Relaxed structures: RbO2Cl

Shear strain was applied to RbO2Cl between [001] and [100]. The strain is the decrease of the right angle between them, in hundredths of a radian. Only the atoms relaxed in the strained cells.

RbO2Cl (Cmcm), relaxed in PBEsol+D3(BJ) (our DFT code):
{"group": "Cmcm", "cell": {"a": 6.242, "b": 6.31, "c": 7.637}, "sites": [["Cl", "4c", 0, 0.4687, 0.75], ["O", "8g", 0.2048, 0.3229, 0.75], ["Rb", "4a", 0, 0, 0]]}

RbO2Cl (Cmcm), +1.8% shear strain between [001] and [100], relaxed in r2SCAN (our DFT code):
{"group": "C2/c", "cell": {"a": 6.35, "b": 6.461, "c": 7.812, "beta": 91.03}, "sites": [["Cl", "4e", 0, 0.4665, 0.25], ["O", "8f", 0.201, 0.3244, 0.2471], ["Rb", "4a", 0, 0, 0]]}

RbO2Cl (Cmcm), +1.8% shear strain between [001] and [100], relaxed in PBEsol (VASP):
{"group": "C2/c", "cell": {"a": 6.256, "b": 6.491, "c": 7.816, "beta": 91.03}, "sites": [["Cl", "4e", 0, 0.4627, 0.75], ["O", "8f", 0.205, 0.3214, 0.747], ["Rb", "4a", 0, 0, 0]]}

RbO2Cl (Cmcm), +1.8% shear strain between [001] and [100], relaxed in r2SCAN+D4 (our DFT code):
{"group": "C2/c", "cell": {"a": 6.346, "b": 6.398, "c": 7.746, "beta": 91.03}, "sites": [["Cl", "4e", 0, 0.4693, 0.25], ["O", "8f", 0.2009, 0.3256, 0.2472], ["Rb", "4a", 0, 0, 0]]}

RbO2Cl (Cmcm), +1.8% shear strain between [001] and [100], relaxed in LDA (CP2K):
{"group": "C2/c", "cell": {"a": 6.173, "b": 6.189, "c": 7.608, "beta": 91.03}, "sites": [["Cl", "4e", 0, 0.4696, 0.25], ["O", "8f", 0.2076, 0.3206, 0.2473], ["Rb", "4a", 0, 0, 0]]}

RbO2Cl (Cmcm), +3.6% shear strain between [001] and [100], relaxed in r2SCAN (our DFT code):
{"group": "C2/c", "cell": {"a": 6.351, "b": 6.461, "c": 7.813, "beta": 92.06}, "sites": [["Cl", "4e", 0, 0.4672, 0.25], ["O", "8f", 0.2008, 0.3251, 0.2444], ["Rb", "4a", 0, 0, 0]]}

RbO2Cl (Cmcm), +3.6% shear strain between [001] and [100], relaxed in PBEsol (VASP):
{"group": "C2/c", "cell": {"a": 6.257, "b": 6.491, "c": 7.816, "beta": 92.06}, "sites": [["Cl", "4e", 0, 0.4634, 0.25], ["O", "8f", 0.2046, 0.3221, 0.2441], ["Rb", "4a", 0, 0, 0]]}

RbO2Cl (Cmcm), +3.6% shear strain between [001] and [100], relaxed in r2SCAN+D4 (our DFT code):
{"group": "C2/c", "cell": {"a": 6.347, "b": 6.398, "c": 7.747, "beta": 92.06}, "sites": [["Cl", "4e", 0, 0.47, 0.25], ["O", "8f", 0.2006, 0.3263, 0.2443], ["Rb", "4a", 0, 0, 0]]}

RbO2Cl (Cmcm), +5.4% shear strain between [001] and [100], relaxed in r2SCAN (our DFT code):
{"group": "C2/c", "cell": {"a": 6.352, "b": 6.461, "c": 7.814, "beta": 93.09}, "sites": [["Cl", "4e", 0, 0.4682, 0.25], ["O", "8f", 0.2003, 0.3262, 0.2415], ["Rb", "4a", 0, 0, 0]]}

RbO2Cl (Cmcm), +5.4% shear strain between [001] and [100], relaxed in PBEsol (VASP):
{"group": "C2/c", "cell": {"a": 6.258, "b": 6.491, "c": 7.818, "beta": 93.09}, "sites": [["Cl", "4e", 0, 0.4643, 0.25], ["O", "8f", 0.2041, 0.3231, 0.2413], ["Rb", "4a", 0, 0, 0]]}

RbO2Cl (Cmcm), +5.4% shear strain between [001] and [100], relaxed in PBEsol+D3(BJ) (our DFT code):
{"group": "C2/c", "cell": {"a": 6.24, "b": 6.313, "c": 7.644, "beta": 93.09}, "sites": [["Cl", "4e", 0, 0.4708, 0.25], ["O", "8f", 0.204, 0.3252, 0.2406], ["Rb", "4a", 0, 0, 0]]}

RbO2Cl (Cmcm), +5.4% shear strain between [001] and [100], relaxed in r2SCAN+D4 (our DFT code):
{"group": "C2/c", "cell": {"a": 6.348, "b": 6.398, "c": 7.749, "beta": 93.09}, "sites": [["Cl", "4e", 0, 0.471, 0.25], ["O", "8f", 0.2001, 0.3275, 0.2414], ["Rb", "4a", 0, 0, 0]]}

RbO2Cl (Cmcm), +5.4% shear strain between [001] and [100], relaxed in LDA (CP2K):
{"group": "C2/c", "cell": {"a": 6.175, "b": 6.189, "c": 7.61, "beta": 93.09}, "sites": [["Cl", "4e", 0, 0.472, 0.25], ["O", "8f", 0.2068, 0.3231, 0.2408], ["Rb", "4a", 0, 0, 0]]}
